Relaxed structures: GaS

Sheets with different numbers of (0001) layers were taken from layered GaS, stacked as in the bulk. Each sheet stands free in vacuum, and its atoms and in-plane lattice relaxed.

A sheet of GaS (R-3m), 1 layer, relaxed in PBE+D3(BJ) (VASP):
4
Lattice="3.5967 0 0 -1.7983 3.1148 0 0 0 17.6406" pbc="T T F"
S 0 2.077 6.506
Ga 0 0 7.598
Ga 0 0 10.043
S 1.798 1.038 11.134

A sheet of GaS (R-3m), 2 layers, relaxed in PBE+D3(BJ) (VASP):
8
Lattice="3.5964 0 0 -1.7982 3.1146 0 0 0 25.3328" pbc="T T F"
S 0 2.076 6.502
Ga 0 0 7.593
Ga 0 0 10.038
S 1.798 1.038 11.125
S 0 0 14.208
Ga 1.798 1.038 15.294
Ga 1.798 1.038 17.74
S 0 2.076 18.831

A sheet of GaS (R-3m), 3 layers, relaxed in PBE+D3(BJ) (VASP):
12
Lattice="3.5965 0 0 -1.7982 3.1146 0 0 0 33.025" pbc="T T F"
S 0 2.076 6.516
Ga 0 0 7.607
Ga 0 0 10.052
S 1.798 1.038 11.138
S 0 0 14.206
Ga 1.798 1.038 15.291
Ga 1.798 1.038 17.734
S 0 2.076 18.819
S 1.798 1.038 21.887
Ga 0 2.076 22.973
Ga 0 2.076 25.418
S 0 0 26.509
